Tetragonal ZrTi3Ag4 from first principles

ZrTi3Ag4 was derived from ZrTi3Au4 (P4mm) by replacing Au by Ag.

How was it computed?
The geometry is from r2SCAN (our DFT code, 500 eV cutoff) under symmetry constraints. Values from PBEsol (our DFT code) follow a separate relaxation.

Computing times, on virtual CPUs of a shared AMD EPYC server
Method | k-points | One run
r2SCAN (our DFT code) | 8×8×6 | 94 s on 1 CPU
PBEsol (our DFT code) | 8×8×6 | 61 s on 1 CPU
r2SCAN+rVV10 (VASP) | 8×8×6 | not given
TM (VASP) | 8×8×6 | not given
HSE06 (our DFT code) | 7×7×5 | 1.7 min on 6 CPUs
HISS (our DFT code) | 7×7×5 | 1.7 min on 6 CPUs
One run is the wall time to compute the 8-atom cell from scratch, at fixed geometry with those k-points, plus any analysis of its bands, orbitals and charges, which differs between methods.

The resistivity is only the part that phonons cause in a perfect, ordered crystal, by the Boltzmann equation with harmonic phonons and no thermal expansion. In tests, half of 74 compounds measured 1.1 to 2 times r2SCAN's value, or 1.2 to 2.1 times PBEsol's, in part from their defects. A quarter measured more, carbides often several times as much, and a few about a third less than was computed. The mean over directions is the inverse of the mean conductivity, and is near a polycrystal's value.

What does the calculation predict?
Property | r2SCAN | PBEsol
Formation energy (eV/atom) | −0.043 | −0.078
Volume per atom (Å³) | 17.68 | 17.19
Resistivity from phonons at 300 K (mean over directions), in μΩ cm | 22.4 | 19.2
Bulk modulus (GPa) | n/a | 129

It has no band gap in r2SCAN. It has none in HSE06 or HISS either. The force field EAM has no result, as it relaxes the crystal to another structure.

What is known of its stability?
At 0 K, r2SCAN finds no imaginary vibration in a supercell of 144 atoms.

Where are the atoms?
data_ZrTi3Ag4
_symmetry_space_group_name_H-M 'P4mm'
_symmetry_Int_Tables_number 99
_cell_length_a 4.686
_cell_length_b 4.686
_cell_length_c 6.441
_cell_angle_alpha 90
_cell_angle_beta 90
_cell_angle_gamma 90
loop_
_atom_site_label
_atom_site_fract_x
_atom_site_fract_y
_atom_site_fract_z
Ti1 0.5 0.5 0.0151
Ti2 0 0.5 0.2727
Zr1 0 0 0.0028
Ag1 0 0 0.5054
Ag2 0.5 0.5 0.509
Ag3 0 0.5 0.7537